Relaxed structures: K2Ni3S4

Films of K2Ni3S4 with (010) faces were cut to different thicknesses. Each has the bulk's composition, and bare surfaces. The in-plane lattice was held at the bulk's, and all atoms relaxed.

K2Ni3S4 (Fddd), relaxed in r2SCAN (VASP):
{"group": "Fddd", "origin": 2, "cell": {"a": 5.717, "b": 10.005, "c": 26.119}, "sites": [["K", "16g", 0.125, 0.125, 0.0459], ["Ni", "8b", 0.125, 0.125, 0.625], ["Ni", "16g", 0.125, 0.125, 0.3757], ["S", "32h", 0.1209, 0.2913, 0.5698]]}

K2Ni3S4 (Fddd), relaxed in PBEsol (Quantum ESPRESSO):
{"group": "Fddd", "origin": 2, "cell": {"a": 5.671, "b": 9.921, "c": 25.694}, "sites": [["K", "16g", 0.125, 0.125, 0.0469], ["Ni", "8b", 0.125, 0.125, 0.625], ["Ni", "16g", 0.125, 0.125, 0.3758], ["S", "32h", 0.1206, 0.2913, 0.5692]]}

The (010) surface of K2Ni3S4 (Fddd), 5.0 Å film, spin-polarized, relaxed in r2SCAN (VASP):
18
Lattice="13.3701 0.0188 0 -1.229 5.5808 0 0 0 17.1457" pbc="T T F"
Ni 0 0 6.782
K 10.197 2.431 7.011
K 1.944 3.169 7.011
S 7.954 0.282 7.218
S 4.187 5.318 7.218
Ni 6.361 1.43 8.116
Ni 5.78 4.17 8.116
S 1.532 0.289 8.179
S 10.609 5.31 8.179
Ni -0.291 1.37 9.03
S 4.539 2.51 8.966
S 7.602 3.089 8.966
Ni 12.432 4.23 9.03
S 11.487 2.537 9.928
S 0.654 3.063 9.928
K 9.244 0.388 10.135
K 2.897 5.212 10.135
Ni 6.071 2.8 10.364

The (010) surface of K2Ni3S4 (Fddd), 5.0 Å film, spin-polarized, relaxed in PBEsol (Quantum ESPRESSO):
18
Lattice="13.1514 -0.0069 0 -1.2196 5.5379 0 0 0 17.1457" pbc="T T F"
Ni 0 0 6.903
K 10.098 2.383 6.979
K 1.834 3.148 6.979
S 7.909 0.283 7.257
S 4.023 5.248 7.257
Ni 6.256 1.404 8.057
Ni 5.676 4.127 8.057
S 1.518 0.296 8.267
S 10.414 5.235 8.267
S 4.448 2.469 8.879
S 7.484 3.062 8.879
Ni -0.29 1.362 9.089
Ni 12.222 4.169 9.089
S 11.209 2.476 9.889
S 0.723 3.055 9.889
K 9.02 0.375 10.167
Ni 5.966 2.765 10.243
K 2.912 5.156 10.167

The (010) surface of K2Ni3S4 (Fddd), 9.9 Å film, relaxed in r2SCAN (VASP):
36
Lattice="13.3701 0.0188 0 -1.229 5.5808 0 0 0 22.1106" pbc="T T F"
S 8.105 0.326 6.868
S 4.036 5.273 6.868
K 10.387 2.414 7.222
K 1.754 3.185 7.222
Ni 0 0 7.363
Ni 6.355 1.478 7.444
Ni 5.786 4.121 7.444
S 4.662 2.495 8.385
S 7.479 3.104 8.385
S 1.505 0.294 8.736
S 10.636 5.306 8.736
Ni -0.287 1.4 9.566
Ni 12.428 4.2 9.566
K 8.668 0.475 9.985
Ni 6.071 2.8 10.045
K 3.473 5.125 9.985
S 11.347 2.475 10.406
S 0.794 3.125 10.406
S 4.662 2.465 11.705
S 7.479 3.134 11.705
K 1.983 0.466 12.126
Ni -0.615 2.79 12.066
K 10.158 5.134 12.126
Ni 6.398 1.409 12.544
Ni 5.743 4.19 12.544
S 8.19 0.303 13.375
S 3.951 5.296 13.375
S 11.347 2.505 13.726
S 0.794 3.095 13.726
Ni 6.685 0.009 14.748
Ni 13.04 1.488 14.666
Ni -0.899 4.112 14.666
K 3.702 2.405 14.889
K 8.439 3.195 14.889
S 1.42 0.317 15.243
S 10.721 5.283 15.243

The (010) surface of K2Ni3S4 (Fddd), 9.9 Å film, relaxed in PBEsol (Quantum ESPRESSO):
36
Lattice="13.1514 -0.0069 0 -1.2196 5.5379 0 0 0 22.1106" pbc="T T F"
S 7.978 0.312 6.9
S 3.954 5.219 6.9
K 10.28 2.365 7.246
K 1.652 3.166 7.246
Ni 0 0 7.507
Ni 6.241 1.466 7.47
Ni 5.691 4.065 7.47
S 4.55 2.464 8.382
S 7.382 3.067 8.382
S 1.534 0.298 8.821
S 10.398 5.233 8.821
Ni -0.289 1.422 9.577
Ni 12.22 4.109 9.577
K 8.51 0.45 9.997
Ni 5.966 2.765 10.025
K 3.422 5.081 9.997
S 11.134 2.425 10.449
S 0.798 3.106 10.449
S 4.558 2.429 11.662
S 7.374 3.102 11.662
K 1.935 0.453 12.114
Ni -0.61 2.769 12.086
K 9.997 5.078 12.114
Ni 6.287 1.419 12.533
Ni 5.645 4.112 12.533
S 8.11 0.295 13.289
S 3.822 5.236 13.289
S 11.125 2.46 13.729
S 0.807 3.071 13.729
Ni 6.576 -0.003 14.603
Ni 12.817 1.462 14.64
Ni -0.885 4.069 14.64
K 3.704 2.368 14.864
K 8.228 3.163 14.864
S 1.402 0.315 15.21
S 10.53 5.216 15.21
